Relaxed structures: YScSi2O7

A uniaxial stress strained YScSi2O7 along [100]. Positive strain is tensile. Indices refer to the conventional cell of the ordered crystal (C2). The atoms and the rest of the lattice relaxed, so that the only stress is the imposed one.

YScSi2O7 (C2), relaxed in PBE+D3(BJ)-ATM (our DFT code):
{"group": "C2", "cell": {"a": 6.727, "b": 8.698, "c": 4.701, "beta": 101.67}, "sites": [["O", "2b", 0, 0.9597, 0.5], ["O", "4c", 0.1157, 0.5037, 0.2796], ["O", "4c", 0.2144, 0.1581, 0.2259], ["O", "4c", 0.2437, 0.3508, 0.7876], ["Sc", "2a", 0, 0.3144, 0], ["Si", "4c", 0.2203, 0.9986, 0.4134], ["Y", "2a", 0, 0.7033, 0]]}

YScSi2O7 (C2), -1% uniaxial strain along [100], relaxed in PBEsol (VASP):
{"group": "C2", "cell": {"a": 6.623, "b": 8.704, "c": 4.714, "beta": 101.68}, "sites": [["O", "2b", 0, 0.9629, 0.5], ["O", "4c", 0.1123, 0.503, 0.2802], ["O", "4c", 0.2166, 0.1583, 0.2245], ["O", "4c", 0.2448, 0.3505, 0.7889], ["Sc", "2a", 0, 0.3144, 0], ["Si", "4c", 0.2226, 0.9989, 0.412], ["Y", "2a", 0, 0.7015, 0]]}

YScSi2O7 (C2), -1% uniaxial strain along [100], relaxed in PBE+D3(BJ)-ATM (our DFT code):
{"group": "C2", "cell": {"a": 6.66, "b": 8.726, "c": 4.719, "beta": 101.7}, "sites": [["O", "2b", 0, 0.96, 0.5], ["O", "4c", 0.1146, 0.5036, 0.2803], ["O", "4c", 0.2146, 0.158, 0.2259], ["O", "4c", 0.244, 0.3511, 0.7879], ["Sc", "2a", 0, 0.3147, 0], ["Si", "4c", 0.2212, 0.9988, 0.4125], ["Y", "2a", 0, 0.7024, 0]]}

YScSi2O7 (C2), +1% uniaxial strain along [100], relaxed in PBEsol (VASP):
{"group": "C2", "cell": {"a": 6.756, "b": 8.646, "c": 4.676, "beta": 101.6}, "sites": [["O", "2b", 0, 0.9619, 0.5], ["O", "4c", 0.1148, 0.5032, 0.2788], ["O", "4c", 0.2162, 0.1586, 0.2246], ["O", "4c", 0.2439, 0.3499, 0.788], ["Sc", "2a", 0, 0.314, 0], ["Si", "4c", 0.2206, 0.9986, 0.4139], ["Y", "2a", 0, 0.7035, 0]]}

YScSi2O7 (C2), +1% uniaxial strain along [100], relaxed in PBE+D3(BJ)-ATM (our DFT code):
{"group": "C2", "cell": {"a": 6.795, "b": 8.671, "c": 4.683, "beta": 101.65}, "sites": [["O", "2b", 0, 0.9594, 0.5], ["O", "4c", 0.1168, 0.5038, 0.279], ["O", "4c", 0.2141, 0.1583, 0.226], ["O", "4c", 0.2435, 0.3506, 0.7873], ["Sc", "2a", 0, 0.3142, 0], ["Si", "4c", 0.2193, 0.9985, 0.4143], ["Y", "2a", 0, 0.7042, 0]]}

YScSi2O7 (C2), +2% uniaxial strain along [100], relaxed in PBEsol (VASP):
{"group": "C2", "cell": {"a": 6.823, "b": 8.619, "c": 4.658, "beta": 101.58}, "sites": [["O", "2b", 0, 0.9615, 0.5], ["O", "4c", 0.1159, 0.5033, 0.2781], ["O", "4c", 0.2158, 0.1588, 0.2247], ["O", "4c", 0.2437, 0.3497, 0.7877], ["Sc", "2a", 0, 0.3138, 0], ["Si", "4c", 0.2197, 0.9984, 0.4148], ["Y", "2a", 0, 0.7044, 0]]}

YScSi2O7 (C2), +2% uniaxial strain along [100], relaxed in PBE+D3(BJ)-ATM (our DFT code):
{"group": "C2", "cell": {"a": 6.862, "b": 8.648, "c": 4.665, "beta": 101.66}, "sites": [["O", "2b", 0, 0.9589, 0.5], ["O", "4c", 0.1178, 0.5039, 0.2785], ["O", "4c", 0.2134, 0.1584, 0.226], ["O", "4c", 0.2434, 0.3504, 0.7872], ["Sc", "2a", 0, 0.314, 0], ["Si", "4c", 0.2183, 0.9983, 0.415], ["Y", "2a", 0, 0.7051, 0]]}

YScSi2O7 (C2), +2% uniaxial strain along [100], other dimensions held, relaxed in PBEsol (VASP):
{"group": "C2", "cell": {"a": 6.823, "b": 8.673, "c": 4.699, "beta": 101.86}, "sites": [["O", "2b", 0, 0.9638, 0.5], ["O", "4c", 0.1158, 0.5025, 0.2801], ["O", "4c", 0.2158, 0.1582, 0.224], ["O", "4c", 0.2455, 0.3506, 0.7896], ["Sc", "2a", 0, 0.3143, 0], ["Si", "4c", 0.2192, 0.9985, 0.4132], ["Y", "2a", 0, 0.7023, 0]]}

YScSi2O7 (C2), +2% uniaxial strain along [100], other dimensions held, relaxed in PBE+D3(BJ)-ATM (our DFT code):
{"group": "C2", "cell": {"a": 6.862, "b": 8.697, "c": 4.705, "beta": 101.89}, "sites": [["O", "2b", 0, 0.961, 0.5], ["O", "4c", 0.1177, 0.5032, 0.2804], ["O", "4c", 0.2134, 0.1579, 0.2254], ["O", "4c", 0.2451, 0.3512, 0.7888], ["Sc", "2a", 0, 0.3144, 0], ["Si", "4c", 0.2179, 0.9984, 0.4136], ["Y", "2a", 0, 0.7032, 0]]}
